Hexagonal Ti4Co3 from first principles

The starting structure is a calculated one from the Open Quantum Materials Database.

The geometry is from r2SCAN (VASP, 450 eV cutoff) under symmetry constraints. Single-point runs followed with optB86b-vdW (VASP). Values from PBEsol (Quantum ESPRESSO) and the machine-learned potential SevenNet-0 follow a separate relaxation.

Computing times, on virtual CPUs of a shared AMD EPYC server
Method | k-points | One run
r2SCAN (VASP) | 6×6×8 | not given
r2SCAN (GPAW) | 6×6×8 | 7.8 min on 8 CPUs
PBEsol (Quantum ESPRESSO) | 6×6×8 | not given
optB86b-vdW (VASP) | 6×6×8 | not given
MS-B86bl (VASP) | 6×6×8 | not given
SevenNet-0 | n/a | under 1 s on 1 CPU
One run is the wall time to compute the 14-atom cell from scratch, at fixed geometry with those k-points, plus any analysis of its bands, orbitals and charges, which differs between methods.

The properties listed below are for a state with no moment on Co. The density of states is a broadened average over interpolated bands, and can be 20% or more from the value at the Fermi level itself.

The crystal is hexagonal (P63/m). Its primitive cell in POSCAR format:
Ti4Co3
1.0
7.236 0 0
-3.618 6.2665 0
0 0 4.1937
Ti Co
8 6
Direct
0.3333 0.6667 0.75
0.6667 0.3333 0.25
0.9983 0.7468 0.75
0.0017 0.2532 0.25
0.7468 0.7485 0.25
0.2532 0.2515 0.75
0.7485 0.0017 0.75
0.2515 0.9983 0.25
0.6295 0.5245 0.75
0.3705 0.4755 0.25
0.5245 0.895 0.25
0.4755 0.105 0.75
0.895 0.3705 0.75
0.105 0.6295 0.25

At 0 K, SevenNet-0 finds no imaginary vibration in a supercell of 28 atoms.

Property | Method and value
Formation energy (eV/atom) | r2SCAN gives −0.204, PBEsol gives −0.293, SevenNet-0 gives −0.316
Volume per atom (Å³) | r2SCAN gives 13.58, PBEsol gives 13.30, SevenNet-0 gives 13.82
Bulk modulus (GPa) | SevenNet-0 gives 125
Density of states within 0.4 eV of E_F (states/eV per atom) | r2SCAN gives 0.63, PBEsol gives 0.70, optB86b-vdW gives 0.73

It has no band gap in r2SCAN, and the states at the Fermi level are mainly Ti d and Co d.